Relaxed structures: HfNbTi2O8

Biaxial strain was applied to HfNbTi2O8 in the (001) plane. Positive strain is tensile. Indices refer to the conventional cell of the ordered crystal (Pmmm). The atoms and the rest of the lattice relaxed, so that the only stress is the imposed one.

HfNbTi2O8 (Pmmm), unstable to distortion according to a learned potential, relaxed in r2SCAN (VASP):
{"group": "Pmmm", "cell": {"a": 3.063, "b": 6.62, "c": 6.713}, "sites": [["Hf", "1h", 0.5, 0.5, 0.5], ["Nb", "1e", 0, 0.5, 0], ["O", "2m", 0, 0.1973, 0], ["O", "2n", 0, 0.2968, 0.5], ["O", "2s", 0.5, 0, 0.3043], ["O", "2t", 0.5, 0.5, 0.1947], ["Ti", "1b", 0.5, 0, 0], ["Ti", "1c", 0, 0, 0.5]]}

HfNbTi2O8 (Pmmm), unstable to distortion according to a learned potential, relaxed in PBEsol (VASP):
{"group": "Pmmm", "cell": {"a": 3.046, "b": 6.61, "c": 6.701}, "sites": [["Hf", "1h", 0.5, 0.5, 0.5], ["Nb", "1e", 0, 0.5, 0], ["O", "2m", 0, 0.1975, 0], ["O", "2n", 0, 0.2963, 0.5], ["O", "2s", 0.5, 0, 0.304], ["O", "2t", 0.5, 0.5, 0.1945], ["Ti", "1b", 0.5, 0, 0], ["Ti", "1c", 0, 0, 0.5]]}

HfNbTi2O8 (Pmmm), -1.2% biaxial strain in the (001) plane, relaxed in r2SCAN (VASP):
{"group": "Pmmm", "cell": {"a": 3.026, "b": 6.54, "c": 6.749}, "sites": [["Hf", "1h", 0.5, 0.5, 0.5], ["Nb", "1e", 0, 0.5, 0], ["O", "2m", 0, 0.1969, 0], ["O", "2n", 0, 0.2957, 0.5], ["O", "2s", 0.5, 0, 0.3035], ["O", "2t", 0.5, 0.5, 0.1964], ["Ti", "1b", 0.5, 0, 0], ["Ti", "1c", 0, 0, 0.5]]}

HfNbTi2O8 (Pmmm), -1.2% biaxial strain in the (001) plane, relaxed in PBEsol (VASP):
{"group": "Pmmm", "cell": {"a": 3.01, "b": 6.53, "c": 6.737}, "sites": [["Hf", "1h", 0.5, 0.5, 0.5], ["Nb", "1e", 0, 0.5, 0], ["O", "2m", 0, 0.1971, 0], ["O", "2n", 0, 0.2951, 0.5], ["O", "2s", 0.5, 0, 0.3032], ["O", "2t", 0.5, 0.5, 0.1962], ["Ti", "1b", 0.5, 0, 0], ["Ti", "1c", 0, 0, 0.5]]}

HfNbTi2O8 (Pmmm), -2.4% biaxial strain in the (001) plane, relaxed in r2SCAN (VASP):
{"group": "Pmmm", "cell": {"a": 2.989, "b": 6.461, "c": 6.785}, "sites": [["Hf", "1h", 0.5, 0.5, 0.5], ["Nb", "1e", 0, 0.5, 0], ["O", "2m", 0, 0.1964, 0], ["O", "2n", 0, 0.2946, 0.5], ["O", "2s", 0.5, 0, 0.3026], ["O", "2t", 0.5, 0.5, 0.1981], ["Ti", "1b", 0.5, 0, 0], ["Ti", "1c", 0, 0, 0.5]]}

HfNbTi2O8 (Pmmm), -2.4% biaxial strain in the (001) plane, relaxed in PBEsol (VASP):
{"group": "Pmmm", "cell": {"a": 2.973, "b": 6.451, "c": 6.773}, "sites": [["Hf", "1h", 0.5, 0.5, 0.5], ["Nb", "1e", 0, 0.5, 0], ["O", "2m", 0, 0.1966, 0], ["O", "2n", 0, 0.294, 0.5], ["O", "2s", 0.5, 0, 0.3022], ["O", "2t", 0.5, 0.5, 0.1979], ["Ti", "1b", 0.5, 0, 0], ["Ti", "1c", 0, 0, 0.5]]}

HfNbTi2O8 (Pmmm), -3.6% biaxial strain in the (001) plane, relaxed in r2SCAN (VASP):
{"group": "Pmmm", "cell": {"a": 2.953, "b": 6.381, "c": 6.821}, "sites": [["Hf", "1h", 0.5, 0.5, 0.5], ["Nb", "1e", 0, 0.5, 0], ["O", "2m", 0, 0.196, 0], ["O", "2n", 0, 0.2936, 0.5], ["O", "2s", 0.5, 0, 0.3015], ["O", "2t", 0.5, 0.5, 0.1999], ["Ti", "1b", 0.5, 0, 0], ["Ti", "1c", 0, 0, 0.5]]}

HfNbTi2O8 (Pmmm), -3.6% biaxial strain in the (001) plane, relaxed in PBEsol (VASP):
{"group": "Pmmm", "cell": {"a": 2.936, "b": 6.372, "c": 6.809}, "sites": [["Hf", "1h", 0.5, 0.5, 0.5], ["Nb", "1e", 0, 0.5, 0], ["O", "2m", 0, 0.1962, 0], ["O", "2n", 0, 0.293, 0.5], ["O", "2s", 0.5, 0, 0.301], ["O", "2t", 0.5, 0.5, 0.1997], ["Ti", "1b", 0.5, 0, 0], ["Ti", "1c", 0, 0, 0.5]]}

HfNbTi2O8 (Pmmm), -3.6% biaxial strain in the (001) plane, other dimensions held, relaxed in r2SCAN (VASP):
{"group": "Pmmm", "cell": {"a": 2.953, "b": 6.381, "c": 6.713}, "sites": [["Hf", "1h", 0.5, 0.5, 0.5], ["Nb", "1e", 0, 0.5, 0], ["O", "2m", 0, 0.1964, 0], ["O", "2n", 0, 0.2934, 0.5], ["O", "2s", 0.5, 0, 0.3008], ["O", "2t", 0.5, 0.5, 0.1993], ["Ti", "1b", 0.5, 0, 0], ["Ti", "1c", 0, 0, 0.5]]}

HfNbTi2O8 (Pmmm), -3.6% biaxial strain in the (001) plane, other dimensions held, relaxed in PBEsol (VASP):
{"group": "Pmmm", "cell": {"a": 2.936, "b": 6.372, "c": 6.701}, "sites": [["Hf", "1h", 0.5, 0.5, 0.5], ["Nb", "1e", 0, 0.5, 0], ["O", "2m", 0, 0.1966, 0], ["O", "2n", 0, 0.2928, 0.5], ["O", "2s", 0.5, 0, 0.3004], ["O", "2t", 0.5, 0.5, 0.1992], ["Ti", "1b", 0.5, 0, 0], ["Ti", "1c", 0, 0, 0.5]]}
